Computed properties of Sr5CaSe6 (P-62m)

This crystal was built from BaSe (P63/mmc) by replacing Ba by Ca, then replacing 83.3% of the Ca by Sr in an ordered pattern.

Method
HSE06: hybrid DFT (VASP), gave the structure
r2SCAN: meta-GGA DFT (VASP), relaxed for itself
MACE-MPA-0: machine-learned potential, relaxed for itself

Computing times, on virtual CPUs of a shared Intel Xeon server
Method | k-points | One run
HSE06 (VASP) | 2×2×2 | not given
r2SCAN (VASP) | 5×5×4 | not given
GLLB-SC (GPAW) | 5×5×4 | 7.8 min on 2 CPUs
v2-sregTM (VASP) | 5×5×4 | not given
r2SCAN0 (VASP) | 3×3×2 | not given
MACE-MPA-0 | n/a | under 1 s on 1 CPU
One run is the wall time to compute the 12-atom cell from scratch, at fixed geometry with those k-points, plus any analysis of its bands, orbitals and charges, which differs between methods. Semilocal runs correct the energies, forces and stresses of HSE06 (VASP) for a coarse k-mesh, and a single run's time leaves them out.

The HSE06 k-mesh is coarse, which can put its gap about 0.05 eV off.

Structure
The crystal is hexagonal (P-62m). Its primitive cell in extended XYZ format, in Å:
12
Lattice="6.4242 -3.709 0 -6.4242 -3.709 0 0 0 -7.6099" pbc="T T T"
Se 0 -0.054 -0.024
Se -2.095 -3.682 -0.024
Se 2.095 -3.682 -0.024
Se 0 -0.054 -3.781
Se -2.095 -3.682 -3.781
Se 2.095 -3.682 -3.781
Sr 0 -4.954 -5.707
Sr 4.276 -4.941 -5.707
Sr -4.276 -4.941 -5.707
Sr -4.283 -2.473 -1.902
Sr 4.283 -2.473 -1.902
Ca 0 -2.473 -1.902

Properties
Method | Band gap (eV) | Formation energy (eV/atom) | Volume per atom (Å³) | Bulk modulus (GPa)
HSE06 | 2.65 | −2.130 | 30.22 | n/a
r2SCAN | 2.17 | −2.234 | 30.32 | n/a
MACE-MPA-0 | n/a | −1.954 | 30.72 | 40

In HSE06 the gap is indirect; the valence edge is mainly Se p; the conduction edge is mainly Sr d. GLLB-SC in the program GPAW disagrees on the band gap, giving 3.81 eV. r2SCAN0 typically makes a semiconductor's gap 0.7 eV too wide. The hybrid r2SCAN0 in the program VASP disagrees on the band gap, giving 3.57 eV.

Stability
At 0 K, MACE-MPA-0 finds no imaginary vibration at the zone centre. Its HSE06 energy of mixing from CaSe and SrSe in the P63/mmc structure is +6 meV/atom.